Relaxed structures: Mg2Zn3S5

Films of Mg2Zn3S5 with (11-20) faces were cut to different thicknesses. Each has the bulk's composition, and bare surfaces. Indices refer to the conventional cell of the ordered crystal (R3m). The in-plane lattice was held at the bulk's, and all atoms relaxed.

The (11-20) surface of Mg2Zn3S5 (R3m), 3.9 Å film, relaxed in PBEsol (VASP):
20
Lattice="16.0163 0 0 -0.9317 6.6255 0 0 0 14.9315" pbc="T T F"
S 11.506 2.645 6.256
S 7.58 6.575 6.336
S 5.19 1.892 6.38
S 1.852 3.661 6.374
S 14.433 5.412 6.477
Mg 9.322 2.068 6.982
Zn -0.276 3.673 7.095
Zn 6.434 0.173 7.168
Zn 3.078 1.933 7.169
Mg 12.38 4.543 7.34
Mg 12.845 1.23 7.591
Zn 0.19 0.36 7.837
Zn 5.968 3.486 7.764
Zn 2.612 5.246 7.763
Mg 8.856 5.381 7.95
S 14.899 2.1 8.454
S 2.317 0.348 8.557
S 8.046 3.263 8.596
S 4.724 5.205 8.552
S 11.04 5.958 8.676

The (11-20) surface of Mg2Zn3S5 (R3m), 5.8 Å film, relaxed in PBEsol (VASP):
30
Lattice="16.0163 0 0 -0.9317 6.6255 0 0 0 16.863" pbc="T T F"
S 11.634 2.606 6.302
S 7.67 6.524 6.317
S 5.266 1.937 6.423
S 1.938 3.725 6.429
S 14.556 5.503 6.436
Mg 9.348 2.122 6.658
Mg 12.297 4.821 6.74
Zn 6.454 0.094 6.91
Zn 3.074 1.851 6.939
Zn -0.25 3.668 6.922
S 2.304 0.293 8.431
Mg 12.492 1.768 8.431
S 14.958 2.115 8.431
Zn 5.831 2.99 8.431
S 8.163 3.263 8.431
Zn 2.469 4.818 8.431
S 4.792 5.142 8.431
Mg 8.54 5.661 8.431
S 11.024 6.001 8.431
Zn 15.032 6.599 8.431
Zn 3.074 1.851 9.924
Zn -0.25 3.668 9.941
Zn 6.454 0.094 9.953
Mg 12.297 4.821 10.123
Mg 9.348 2.122 10.205
S 5.266 1.937 10.44
S 1.938 3.725 10.434
S 14.556 5.503 10.427
S 7.67 6.524 10.546
S 11.634 2.606 10.561
